Crystal record: Hg2In3GaSe8 (C2)

Hg2In3GaSe8 was derived from HgIn2Se4 (I-4) by replacing 25% of the In by Ga in an ordered pattern.

Method
Structure relaxed by r2SCAN in the program VASP. Also run on that structure: the hybrid PBE0@PBE (GPAW). Relaxed separately: PBEsol (VASP).

Computing times, on virtual CPUs of a shared server
Method | k-points | One run
r2SCAN (VASP) | 4×4×3 | not given
PBEsol (VASP) | 4×4×3 | not given
mBJ (VASP) | 4×4×3 | not given
PBE0@PBE (GPAW) | 2×2×2 | 2 min on 4 CPUs
One run is the wall time to compute the 14-atom cell from scratch, at fixed geometry with those k-points, plus any analysis of its bands, orbitals and charges, which differs between methods.

Spin-orbit coupling is left out of the properties listed below, though the crystal holds Hg.

Structure
data_Hg2In3GaSe8
_symmetry_space_group_name_H-M 'C2'
_symmetry_Int_Tables_number 5
_cell_length_a 8.431
_cell_length_b 11.335
_cell_length_c 8.434
_cell_angle_alpha 90
_cell_angle_beta 90.01
_cell_angle_gamma 90
loop_
_atom_site_label
_atom_site_fract_x
_atom_site_fract_y
_atom_site_fract_z
Se1 0.2493 0.3964 0.5049
Se2 0.2309 0.8853 0.0066
Se3 0.0052 0.6076 0.2714
Se4 0.0064 0.1105 0.749
Ga1 0 0.0024 0.5
In1 0 0.4981 0
In2 0.2537 0.2501 0.7441
Hg1 0.2518 0.2499 0.2536

Properties
Band gap (eV): r2SCAN gives 1.11, PBE0@PBE gives 2.16, PBEsol gives 0.60
Formation energy (eV/atom): r2SCAN gives −0.589, PBEsol gives −0.444
Volume per atom (Å³): r2SCAN gives 28.79, PBEsol gives 27.72
Harmonic-mean electron mass (m_e): r2SCAN gives 0.126, PBEsol gives 0.078
Harmonic-mean hole mass (m_e): r2SCAN gives 0.28, PBEsol gives 0.17

In r2SCAN the gap is direct in this ordered cell; the valence edge is mainly Se p; the conduction edge is mainly Se p, Se s and In s.

Stability
At 0 K, the machine-learned potential PET-OMat-S finds no imaginary vibration at the zone centre.